Relaxed structures: HfZrTi2O8

In HfZrTi2O8, every Ti atom was replaced by Si, Ge or Ta. Each began in the structure of HfZrTi2O8, and the atoms and the lattice relaxed within its symmetry.

HfZrTi2O8 (Pm), unstable to distortion according to a learned potential, relaxed in r2SCAN (VASP):
{"group": "Pm", "cell": {"a": 5.29, "b": 3.392, "c": 7.399, "beta": 103.27}, "sites": [["Hf", "1b", 0.5047, 0.5, 0.7068], ["O", "1a", 0.3105, 0, 0.7384], ["O", "1a", 0.3617, 0, 0.2406], ["O", "1a", 0.8074, 0, 0.7485], ["O", "1a", 0.8357, 0, 0.2693], ["O", "1b", 0.1401, 0.5, 0.5119], ["O", "1b", 0.1935, 0.5, 0.0109], ["O", "1b", 0.6632, 0.5, 0.4819], ["O", "1b", 0.6879, 0.5, 0.9982], ["Ti", "1a", 0.971, 0, 0.5391], ["Ti", "1b", 0.5297, 0.5, 0.2119], ["Zr", "1a", 0.9948, 0, 0.0425]]}

HfZrSi2O8 (Pm), relaxed in r2SCAN (VASP):
{"group": "Pm", "cell": {"a": 5.357, "b": 3.581, "c": 6.826, "beta": 101.68}, "sites": [["Hf", "1b", 0.5163, 0.5, 0.6834], ["O", "1a", 0.3519, 0, 0.7167], ["O", "1a", 0.3986, 0, 0.151], ["O", "1a", 0.8233, 0, 0.7309], ["O", "1a", 0.9544, 0, 0.3438], ["O", "1b", 0.1052, 0.5, 0.6008], ["O", "1b", 0.151, 0.5, 0.032], ["O", "1b", 0.5447, 0.5, 0.4081], ["O", "1b", 0.6719, 0.5, 0.0145], ["Si", "1a", 0.0441, 0, 0.587], ["Si", "1b", 0.4571, 0.5, 0.1648], ["Zr", "1a", 0.9814, 0, 0.0668]]}

HfZrSi2O8 (Pm), relaxed in PBEsol (VASP):
{"group": "Pm", "cell": {"a": 5.346, "b": 3.575, "c": 6.825, "beta": 101.69}, "sites": [["Hf", "1b", 0.5161, 0.5, 0.6852], ["O", "1a", 0.3507, 0, 0.72], ["O", "1a", 0.398, 0, 0.1522], ["O", "1a", 0.8202, 0, 0.7314], ["O", "1a", 0.9519, 0, 0.3411], ["O", "1b", 0.1053, 0.5, 0.5992], ["O", "1b", 0.1518, 0.5, 0.0289], ["O", "1b", 0.5476, 0.5, 0.4104], ["O", "1b", 0.6751, 0.5, 0.0144], ["Si", "1a", 0.0423, 0, 0.5859], ["Si", "1b", 0.4588, 0.5, 0.1658], ["Zr", "1a", 0.9822, 0, 0.0653]]}

HfZrGe2O8 (Pm), relaxed in r2SCAN (VASP):
{"group": "Pm", "cell": {"a": 5.495, "b": 3.645, "c": 6.927, "beta": 100.9}, "sites": [["Ge", "1a", 0.028, 0, 0.569], ["Ge", "1b", 0.4735, 0.5, 0.1829], ["Hf", "1b", 0.5065, 0.5, 0.6988], ["O", "1a", 0.3469, 0, 0.7278], ["O", "1a", 0.385, 0, 0.1725], ["O", "1a", 0.8138, 0, 0.737], ["O", "1a", 0.919, 0, 0.314], ["O", "1b", 0.1182, 0.5, 0.5793], ["O", "1b", 0.1564, 0.5, 0.021], ["O", "1b", 0.5799, 0.5, 0.4379], ["O", "1b", 0.6814, 0.5, 0.0089], ["Zr", "1a", 0.9913, 0, 0.0509]]}

HfZrTa2O8 (Pm), relaxed in r2SCAN (VASP):
{"group": "Pm", "cell": {"a": 5.395, "b": 3.3, "c": 7.799, "beta": 107.24}, "sites": [["Hf", "1b", 0.5192, 0.5, 0.7004], ["O", "1a", 0.322, 0, 0.7464], ["O", "1a", 0.339, 0, 0.2627], ["O", "1a", 0.8056, 0, 0.2663], ["O", "1a", 0.8067, 0, 0.7552], ["O", "1b", 0.1644, 0.5, 0.4931], ["O", "1b", 0.1833, 0.5, 0.9949], ["O", "1b", 0.6882, 0.5, 0.9897], ["O", "1b", 0.691, 0.5, 0.4887], ["Ta", "1a", 0.9728, 0, 0.5501], ["Ta", "1b", 0.5233, 0.5, 0.199], ["Zr", "1a", 0.9846, 0, 0.0534]]}

HfZrSi2O8 (Pm), held on the lattice of HfZrTi2O8, relaxed in r2SCAN (VASP):
{"group": "Pm", "cell": {"a": 5.29, "b": 3.392, "c": 7.399, "beta": 103.27}, "sites": [["Hf", "1b", 0.5347, 0.5, 0.6604], ["O", "1a", 0.3624, 0, 0.7223], ["O", "1a", 0.4008, 0, 0.1616], ["O", "1a", 0.8213, 0, 0.7121], ["O", "1a", 0.972, 0, 0.3503], ["O", "1b", 0.1032, 0.5, 0.5903], ["O", "1b", 0.1407, 0.5, 0.0257], ["O", "1b", 0.5262, 0.5, 0.4016], ["O", "1b", 0.6745, 0.5, 0.0346], ["Si", "1a", 0.0493, 0, 0.5843], ["Si", "1b", 0.4516, 0.5, 0.1674], ["Zr", "1a", 0.9633, 0, 0.0895]]}

HfZrSi2O8 (Pm), held on the lattice of HfZrTi2O8, relaxed in PBEsol (VASP):
{"group": "Pm", "cell": {"a": 5.26, "b": 3.362, "c": 7.426, "beta": 104.06}, "sites": [["Hf", "1b", 0.5361, 0.5, 0.6618], ["O", "1a", 0.3635, 0, 0.7279], ["O", "1a", 0.399, 0, 0.1643], ["O", "1a", 0.8218, 0, 0.713], ["O", "1a", 0.9682, 0, 0.3475], ["O", "1b", 0.1047, 0.5, 0.5871], ["O", "1b", 0.1391, 0.5, 0.0206], ["O", "1b", 0.5296, 0.5, 0.4041], ["O", "1b", 0.6743, 0.5, 0.0339], ["Si", "1a", 0.0476, 0, 0.583], ["Si", "1b", 0.4534, 0.5, 0.1685], ["Zr", "1a", 0.9626, 0, 0.0885]]}
